Orthorhombic LuEu2Rh2Si3 from first principles

The starting structure is that of Lu3Fe2Si3 (Cmcm), with the Lu on one of its sites replaced by Eu, and Fe replaced by Rh.

Method
VASP relaxed the atoms and the lattice in PBE+U, with PBE PAW potentials (Si, Rh_pv, Eu, Lu_3), a 520 eV cutoff, Gaussian smearing of 0.1 eV, U = 6 eV on Eu f and 7×7×2 k-points along the computed cell's own vectors. The spins are collinear and spin–orbit coupling is left out, so no moment has an orbital part. An atom's moment is the part within a sphere round it, so the atoms' moments needn't add up to the cell's. In a test, a search of spin orders like the one below ended with antiparallel spins for three in four known antiferromagnets, and with parallel ones for seven in eight ferromagnets.

Computing times, on virtual CPUs of a shared Intel Xeon server
Method | k-points | Work | Runs | Total CPU time
PBE+U (VASP) | 7×7×2 | 1 cell of 16 atoms, relaxed | 7 | 47 h
A total includes any relaxation, mostly from another method's geometry, and further runs for band edges, spin states, other properties or references, whose cells and meshes can differ.

The PBE+U formation energy is against the pure elements, each relaxed by the same method, and has no fitted corrections. In a test on known compounds, such values lay typically 0.05 eV per atom from measured enthalpies, and over 0.18 in one case of ten. It doesn't show whether the crystal is stable against other compounds.

Structure
The crystal is orthorhombic, Cmcm (No. 63), with a = 4.148 Å, b = 11.959 Å, c = 13.716 Å. These and the sites are of the conventional cell, and the computed one has 16 atoms.

Element | Site | Position | Spin moment in PBE+U (μB)
Si | 4c | 0, 0.6712, 1/4 | −0.02
Si | 8f | 0, 0.3614, 0.0441 | −0.01
Rh | 8f | 0, 0.2264, 0.5846 | −0.02
Eu | 8f | 0, 0.0589, 0.1139 | 6.71
Lu | 4c | 0, 0.3269, 1/4 | 0.00

Results
Net spin moment of the 16-atom cell: PBE+U gives 28.34 μB
Formation energy: PBE+U gives −0.736 eV/atom
Volume: PBE+U gives 21.26 Å³ per atom

In PBE+U the state given has parallel spins, and no gap or one of under 0.1 eV. Its spins started with sizes of 7 μB on Eu. The crystal was first relaxed from a start with parallel spins, and two other patterns of signs were then tried at that geometry. The first state is the one given. The nearest other had antiparallel spins that cancel, and lay 2 meV per atom of Eu above it. So small a difference leaves the true order open. The relaxation kept the symmetry of the atoms and their starting spins. Any distortions of under 0.02 Å were then averaged out.